Relaxed structures: Rb2TiF4Cl2

In Rb2TiF4Cl2, every Ti atom was replaced by Zr or Hf. Each began in the structure of Rb2TiF4Cl2, and the atoms and the lattice relaxed within its symmetry.

Rb2TiF4Cl2 (C2/m), relaxed in LDA (GPAW):
{"group": "C2/m", "cell": {"a": 11.451, "b": 6.013, "c": 4.931, "beta": 93.46}, "sites": [["Cl", "4i", 0.1854, 0, 0.8128], ["F", "8j", 0.0519, 0.2215, 0.2369], ["Rb", "4i", 0.1386, 0.5, 0.6644], ["Ti", "2a", 0, 0, 0]]}

Rb2TiF4Cl2 (C2/m), relaxed in TM (VASP):
{"group": "C2/m", "cell": {"a": 11.555, "b": 6.203, "c": 5.009, "beta": 93.37}, "sites": [["Cl", "4i", 0.1825, 0, 0.7983], ["F", "8j", 0.056, 0.2191, 0.2322], ["Rb", "4i", 0.1381, 0.5, 0.6799], ["Ti", "2a", 0, 0, 0]]}

Rb2ZrF4Cl2 (C2/m), relaxed in PBEsol (our DFT code) (doubtful: two programs disagree under PBEsol):
{"group": "C2/m", "cell": {"a": 12.406, "b": 6.227, "c": 5.239, "beta": 93.9}, "sites": [["Cl", "4i", 0.1858, 0, 0.8323], ["F", "8j", 0.0464, 0.2323, 0.2446], ["Rb", "4i", 0.1392, 0.5, 0.6452], ["Zr", "2a", 0, 0, 0]]}

Rb2ZrF4Cl2 (C2/m), relaxed in TM (VASP):
{"group": "C2/m", "cell": {"a": 11.997, "b": 6.33, "c": 5.025, "beta": 93.61}, "sites": [["Cl", "4i", 0.1856, 0, 0.7939], ["F", "8j", 0.0568, 0.2338, 0.2438], ["Rb", "4i", 0.1365, 0.5, 0.6808], ["Zr", "2a", 0, 0, 0]]}

Rb2ZrF4Cl2 (C2/m), relaxed in HSE06 (our DFT code):
{"group": "C2/m", "cell": {"a": 12.797, "b": 6.285, "c": 5.329, "beta": 93.85}, "sites": [["Cl", "4i", 0.1825, 0, 0.8408], ["F", "8j", 0.043, 0.2296, 0.242], ["Rb", "4i", 0.1382, 0.5, 0.6338], ["Zr", "2a", 0, 0, 0]]}

Rb2HfF4Cl2 (C2/m), relaxed in PBEsol (our DFT code) (doubtful: two programs disagree under PBEsol):
{"group": "C2/m", "cell": {"a": 12.338, "b": 6.218, "c": 5.245, "beta": 93.92}, "sites": [["Cl", "4i", 0.1848, 0, 0.8343], ["F", "8j", 0.0468, 0.2315, 0.2441], ["Hf", "2a", 0, 0, 0], ["Rb", "4i", 0.1389, 0.5, 0.6445]]}

Rb2HfF4Cl2 (C2/m), relaxed in LDA (GPAW):
{"group": "C2/m", "cell": {"a": 11.72, "b": 6.132, "c": 5.013, "beta": 93.9}, "sites": [["Cl", "4i", 0.1886, 0, 0.8117], ["F", "8j", 0.0534, 0.2345, 0.2475], ["Hf", "2a", 0, 0, 0], ["Rb", "4i", 0.1381, 0.5, 0.6622]]}

Rb2HfF4Cl2 (C2/m), relaxed in TM (VASP):
{"group": "C2/m", "cell": {"a": 11.891, "b": 6.303, "c": 5.041, "beta": 93.71}, "sites": [["Cl", "4i", 0.1849, 0, 0.7976], ["F", "8j", 0.0566, 0.231, 0.2424], ["Hf", "2a", 0, 0, 0], ["Rb", "4i", 0.137, 0.5, 0.6771]]}

Rb2HfF4Cl2 (C2/m), relaxed in HSE06 (our DFT code):
{"group": "C2/m", "cell": {"a": 12.742, "b": 6.278, "c": 5.337, "beta": 93.87}, "sites": [["Cl", "4i", 0.1816, 0, 0.8429], ["F", "8j", 0.0433, 0.2293, 0.2419], ["Hf", "2a", 0, 0, 0], ["Rb", "4i", 0.1378, 0.5, 0.6332]]}

Rb2ZrF4Cl2 (C2/m), held on the lattice of Rb2TiF4Cl2, relaxed in r2SCAN (our DFT code) (doubtful: two programs disagree under PBEsol):
{"group": "C2/m", "cell": {"a": 12.096, "b": 6.171, "c": 5.117, "beta": 93.01}, "sites": [["Cl", "4i", 0.1886, 0, 0.8127], ["F", "8j", 0.0515, 0.2353, 0.2442], ["Rb", "4i", 0.1387, 0.5, 0.6605], ["Zr", "2a", 0, 0, 0]]}

Rb2ZrF4Cl2 (C2/m), held on the lattice of Rb2TiF4Cl2, relaxed in PBEsol (our DFT code) (doubtful: two programs disagree under PBEsol):
{"group": "C2/m", "cell": {"a": 12.12, "b": 6.098, "c": 5.143, "beta": 92.93}, "sites": [["Cl", "4i", 0.1889, 0, 0.8214], ["F", "8j", 0.0494, 0.2366, 0.245], ["Rb", "4i", 0.1403, 0.5, 0.6535], ["Zr", "2a", 0, 0, 0]]}

Rb2ZrF4Cl2 (C2/m), held on the lattice of Rb2TiF4Cl2, relaxed in TM (VASP):
{"group": "C2/m", "cell": {"a": 11.552, "b": 6.203, "c": 5.009, "beta": 93.35}, "sites": [["Cl", "4i", 0.1889, 0, 0.7834], ["F", "8j", 0.0617, 0.2373, 0.242], ["Rb", "4i", 0.1375, 0.5, 0.6892], ["Zr", "2a", 0, 0, 0]]}

Rb2ZrF4Cl2 (C2/m), held on the lattice of Rb2TiF4Cl2, relaxed in HSE06 (our DFT code):
{"group": "C2/m", "cell": {"a": 12.557, "b": 6.141, "c": 5.224, "beta": 92.88}, "sites": [["Cl", "4i", 0.1854, 0, 0.8327], ["F", "8j", 0.045, 0.2343, 0.2435], ["Rb", "4i", 0.1399, 0.5, 0.6392], ["Zr", "2a", 0, 0, 0]]}
